Relaxed structures: TaNb5As3P3

The amount of Si in TaNb5As3P3 was varied, by putting it in place of one As atom (next to 4 Nb and 2 Ta) in cells of 36 and 24 atoms. In each cell the atoms and the lattice relaxed.

Si substituting for As (next to 4 Nb and 2 Ta) in TaNb5As3P3 (Cm), 11.1% Si, relaxed in PBEsol (VASP):
36
Lattice="-5.9445 -5.0763 0.0191 5.9445 -5.0763 -0.0191 -2.8293 0 9.7203" pbc="T T T"
Nb -3.174 -6.768 0.798
Nb 2.76 -5.082 0.779
Nb -3.184 -3.379 0.798
Nb -0.476 -8.455 1.545
Nb -0.476 -5.082 1.545
Nb -0.479 -1.692 1.542
Si 1.369 -6.768 2.165
As -4.571 -5.073 2.188
As 1.373 -3.388 2.169
As -1.814 -6.768 2.998
As 4.105 -5.087 2.977
As -1.84 -3.374 2.996
Ta -4.174 -6.768 4.14
Ta 1.763 -5.087 4.115
Ta -4.181 -3.373 4.134
Nb -1.403 -8.464 4.932
Nb -1.403 -5.073 4.932
Nb -1.401 -1.692 4.938
P 0.417 -6.768 5.412
P -5.52 -5.076 5.437
P 0.425 -3.385 5.418
P -2.779 -6.768 6.223
P 3.159 -5.079 6.203
P -2.785 -3.381 6.222
Nb 0.878 -5.082 7.241
Nb -5.062 -6.768 7.261
Nb -5.067 -3.379 7.261
Nb -2.42 -8.463 8.077
Nb -2.42 -5.074 8.077
Nb -2.417 -1.692 8.077
As -0.54 -6.768 8.618
As -6.473 -5.076 8.631
As -0.528 -3.385 8.612
P -3.733 -6.768 9.436
P 2.198 -5.08 9.405
P -3.747 -3.381 9.424

Si substituting for As (next to 4 Nb and 2 Ta) in TaNb5As3P3 (Cm), 16.7% Si, relaxed in PBEsol (VASP):
24
Lattice="-5.9384 1.6925 0.0223 -0.0008 6.7673 0.0001 -3.1066 -1.6917 -9.7021" pbc="T T T"
Nb -6.288 1.686 -8.901
Nb -6.287 5.083 -8.9
Nb -3.577 -0.008 -8.158
Nb -3.582 3.392 -8.153
As -7.673 3.386 -7.512
Si -7.677 6.767 -7.513
As -4.943 1.683 -6.704
As -4.932 5.085 -6.706
Ta -7.286 1.682 -5.567
Ta -7.286 5.087 -5.568
Nb -4.51 3.383 -4.769
Nb -4.51 6.768 -4.762
P -2.685 1.693 -4.288
P -2.69 5.075 -4.288
P -5.892 1.691 -3.476
P -5.892 5.077 -3.479
Nb -2.235 0 -2.459
Nb -2.235 3.384 -2.458
Nb -5.526 3.385 -1.622
Nb -5.528 6.767 -1.62
As -3.646 1.692 -1.082
As -3.641 5.077 -1.083
P -0.914 3.382 -0.293
P -0.908 6.769 -0.285
